Relaxed structures: NbWCSi

In NbWCSi, one Si atom in 8 was replaced by Ga or As. All runs used one cell of 32 atoms, in which the atoms and the lattice relaxed.

NbWCSi (Pmm2), relaxed in LAK (VASP):
{"group": "Pmm2", "cell": {"a": 2.875, "b": 2.909, "c": 6.656}, "sites": [["C", "1d", 0.5, 0.5, 0.5087], ["Nb", "1b", 0, 0.5, 0.2405], ["Si", "1c", 0.5, 0, 0.9586], ["W", "1a", 0, 0, 0.6256]]}

Ga substituting for Si in NbWCSi (Pmm2), 1 in 8, relaxed in PBEsol (Quantum ESPRESSO):
{"group": "Fmm2", "cell": {"a": 11.367, "b": 11.448, "c": 13.225}, "sites": [["C", "8c", 0, 0.1249, 0.2475], ["C", "8c", 0, 0.1252, 0.7479], ["C", "16e", 0.2497, 0.1254, 0.2477], ["Ga", "4a", 0, 0, 0.5224], ["Nb", "16e", 0.1245, 0.1243, 0.879], ["Nb", "16e", 0.1258, 0.1259, 0.3776], ["Si", "4a", 0, 0, 0.0199], ["Si", "8b", 0.25, 0.25, 0.0195], ["Si", "8c", 0, 0.2487, 0.0191], ["Si", "8d", 0.2493, 0, 0.52], ["W", "8d", 0.1247, 0, 0.1867], ["W", "8d", 0.1257, 0, 0.6892], ["W", "16e", 0.125, 0.2499, 0.6868]]}

As substituting for Si in NbWCSi (Pmm2), 1 in 8, relaxed in PBEsol (Quantum ESPRESSO):
{"group": "Fmm2", "cell": {"a": 11.422, "b": 11.492, "c": 13.074}, "sites": [["As", "4a", 0, 0, 0.5151], ["C", "8c", 0, 0.1237, 0.7434], ["C", "8c", 0, 0.1262, 0.2513], ["C", "16e", 0.25, 0.1247, 0.7476], ["Nb", "16e", 0.1234, 0.1235, 0.8766], ["Nb", "16e", 0.1277, 0.1273, 0.3818], ["Si", "4a", 0, 0, 0.0208], ["Si", "8b", 0.25, 0.25, 0.0204], ["Si", "8c", 0, 0.2376, 0.0203], ["Si", "8d", 0.2371, 0, 0.0198], ["W", "8d", 0.123, 0, 0.1902], ["W", "8d", 0.1277, 0, 0.6837], ["W", "16e", 0.125, 0.2492, 0.1872]]}

As substituting for Si in NbWCSi (Pmm2), 1 in 8, relaxed in LAK (VASP):
{"group": "Fmm2", "cell": {"a": 11.554, "b": 11.683, "c": 13.241}, "sites": [["As", "4a", 0, 0, 0.5156], ["C", "8c", 0, 0.1237, 0.7408], ["C", "8c", 0, 0.1262, 0.2498], ["C", "16e", 0.2499, 0.1247, 0.2457], ["Nb", "16e", 0.1235, 0.1232, 0.8769], ["Nb", "16e", 0.1278, 0.1279, 0.3829], ["Si", "4a", 0, 0, 0.0218], ["Si", "8b", 0.25, 0.25, 0.0215], ["Si", "8c", 0, 0.2344, 0.0215], ["Si", "8d", 0.2353, 0, 0.021], ["W", "8d", 0.1228, 0, 0.1907], ["W", "8d", 0.1281, 0, 0.6838], ["W", "16e", 0.1249, 0.2491, 0.1874]]}
